Hexagonal ScFe6Ge6 from first principles

The starting structure is Materials Project mp-19739.

VASP relaxed the atoms and the lattice in PBE, with PBE PAW potentials (Sc_sv, Fe_pv, Ge_d), a 520 eV cutoff, Gaussian smearing of 0.1 eV and 6×6×3 k-points along the computed cell's own vectors. The spins are collinear and spin–orbit coupling is left out, so no moment has an orbital part. An atom's moment is the part within a sphere round it, so the atoms' moments needn't add up to the cell's. In a test, such moments on V to Ni lay typically 0.2 to 0.4 μB from measured ordered moments. In a test, a search of spin orders like the one below ended with antiparallel spins for three in four known antiferromagnets, and with parallel ones for seven in eight ferromagnets.

Computing times, on virtual CPUs of a shared server
Method | k-points | Work | Runs | Total CPU time
PBE (VASP) | 6×6×3 | 1 cell of 13 atoms, relaxed | 7 | 14 h
A total includes any relaxation, mostly from another method's geometry, and further runs for band edges, spin states, other properties or references, whose cells and meshes can differ.

The PBE formation energy is against the pure elements, each relaxed by the same method, and has no fitted corrections. In a test on known compounds, such values lay typically 0.05 eV per atom from measured enthalpies, and over 0.18 in one case of ten. It doesn't show whether the crystal is stable against other compounds.

Net spin moment of the 13-atom cell: PBE gives 0.00 μB
Formation energy: PBE gives −0.287 eV/atom
Volume: PBE gives 13.70 Å³ per atom

In PBE the state given has antiparallel spins that cancel, and no gap or one of under 0.1 eV. Its spins started with sizes of 3 μB on Fe. The crystal was first relaxed from a start with parallel spins, and two other patterns of signs were then tried at that geometry. The lower lay 25 meV per atom of Fe below the first state, so it was relaxed in its turn and is the one given. The first had parallel spins, with a net moment of 10.18 μB for this cell. An order that wasn't tried may lie lower. The relaxation kept the symmetry of the atoms and their starting spins. Any distortions of under 0.02 Å were then averaged out.

The crystal is hexagonal (P6/mmm). Its 13-atom cell in JSON:
{"lattice_angstrom": [[5.0438, 0.0, 0.0], [-2.5219, 4.368, 0.0], [0.0, 0.0, 8.0837]], "species": ["Sc", "Fe", "Fe", "Fe", "Fe", "Fe", "Fe", "Ge", "Ge", "Ge", "Ge", "Ge", "Ge"], "fractional": [[0.0, 0.0, 0.0], [0.5, 0.0, 0.2491], [0.5, 0.5, 0.2491], [0.0, 0.5, 0.2491], [0.5, 0.0, 0.7509], [0.5, 0.5, 0.7509], [0.0, 0.5, 0.7509], [0.3333, 0.6667, 0.5], [0.6667, 0.3333, 0.5], [0.3333, 0.6667, 0.0], [0.6667, 0.3333, 0.0], [0.0, 0.0, 0.6587], [0.0, 0.0, 0.3413]]}

Spin moments in μB, in the same order of atoms:
PBE: 0.00 1.85 1.85 1.85 −1.85 −1.85 −1.85 0.00 0.00 0.00 0.00 0.06 −0.06